Crystal record: Cs4NaLiCo2F12 (R3m)

This crystal was built from Cs2NaCoF6 (R-3m) by replacing 50% of the Na by Li in an ordered pattern.

PBEsol: plane-wave DFT (our DFT code), gave the structure
PBE0: hybrid DFT (VASP), at the PBEsol geometry
MACE-MPA-0: machine-learned potential, relaxed for itself

Computing times, on virtual CPUs of a shared Intel Xeon (Granite Rapids) server
Method | k-points | One run
PBEsol (our DFT code) | 4×4×4 | 1.7 min on 4 CPUs
r2SCAN (our DFT code) | 4×4×4 | 2 min on 4 CPUs
PBE0 (VASP) | 2×2×2 | not given
MACE-MPA-0 | n/a | under 1 s on 1 CPU
One run is the wall time to compute the 20-atom cell from scratch, at fixed geometry with those k-points, plus any analysis of its bands, orbitals and charges, which differs between methods.

Bulk Cs4NaLiCo2F12 was computed with parallel spins. At its relaxed geometry under PBEsol, one antiparallel start ends within 15 meV per magnetic atom, so the true order is left open.

The crystal is trigonal (R3m). Its primitive cell in extended XYZ format, in Å:
20
Lattice="3.0776 -5.3305 0 6.1551 0 0 -3.0776 1.7768 9.8628" pbc="T T T"
F 1.426 -2.73 8.726
F 4.781 -0.793 1.023
F 4.729 -2.73 8.726
F 4.389 -1.02 6.175
F 3.078 -0.228 3.848
F 3.078 -3.744 1.023
F 3.078 -3.291 6.175
F 3.078 0.13 8.726
F 4.419 -2.551 3.848
F 1.374 -0.793 1.023
F 1.736 -2.551 3.848
F 1.766 -1.02 6.175
Li 3.078 -1.777 7.682
Na 3.078 -1.777 2.102
Co 6.155 -3.554 9.78
Co 3.078 -1.777 4.991
Cs 6.155 -3.554 1.391
Cs 6.155 -3.554 6.127
Cs 0 0 8.385
Cs 0 0 3.787

Property | PBEsol | PBE0 | MACE-MPA-0
Band gap (eV) | 0.03 | 3.20 | n/a
Formation energy (eV/atom) | −2.447 | n/a | n/a
Spin moment per atom (μB) | 0.40 | 0.40 | n/a
Volume per atom (Å³) | 16.18 | n/a | 17.98

The PBEsol gap is so narrow that the bands may be crossed or inverted.

At 0 K, PBEsol finds it unstable, with imaginary vibration at the zone centre (down to 414i cm⁻¹).